Trigonal InGa2AlTe4 from first principles

This crystal was built from InGa2AlSe4 (P3m1; itself made from GaSe by substitution) by replacing Se by Te.

The geometry is from PBE+D3(BJ) (GPAW, 550 eV cutoff) under symmetry constraints. Single-point runs followed with the hybrid HSEsol (VASP). Values from the machine-learned potential PET-OMat-S+D3(BJ) follow a separate relaxation.

Computing times, on virtual CPUs of a shared server
Method | k-points | One run
PBE+D3(BJ) (GPAW) | 8×8×1 | 4.6 min on 2 CPUs
r2SCAN (VASP) | 8×8×1 | not given
HSEsol (VASP) | 4×4×1 | not given
PET-OMat-S+D3(BJ) | n/a | under 1 s on 1 CPU
One run is the wall time to compute the 16-atom cell from scratch, at fixed geometry with those k-points, plus any analysis of its bands, orbitals and charges, which differs between methods.

Spin-orbit coupling is left out of the properties listed below, though the crystal holds Te.

The crystal is trigonal (P3m1). Its primitive cell in fractional coordinates:
a, b, c = 4.122, 4.122, 33.94 Å; α, β, γ = 90°, 90°, 120°
Al 0.3333 0.6667 0.2908
Al 0 0 0.4651
Ga 0 0 0.5384
Ga 0 0 0.0359
Ga 0.6667 0.3333 0.792
Ga 0 0 0.9638
Te 0 0 0.6712
Te 0.6667 0.3333 0.9266
Te 0.6667 0.3333 0.0731
Te 0 0 0.328
Te 0 0 0.1688
Te 0.3333 0.6667 0.5758
Te 0 0 0.8294
Te 0.3333 0.6667 0.4282
In 0.3333 0.6667 0.2129
In 0.6667 0.3333 0.7152

At 0 K, PET-OMat-S+D3(BJ) finds no imaginary vibration in a supercell of 64 atoms.

Property | Method and value
Band gap (eV) | PBE+D3(BJ) gives 0.26, HSEsol gives 0.74
Formation energy (eV/atom) | PBE+D3(BJ) gives −0.286, PET-OMat-S+D3(BJ) gives −0.291
Volume per atom (Å³) | PBE+D3(BJ) gives 31.21, PET-OMat-S+D3(BJ) gives 31.22
Bulk modulus (GPa) | PET-OMat-S+D3(BJ) gives 27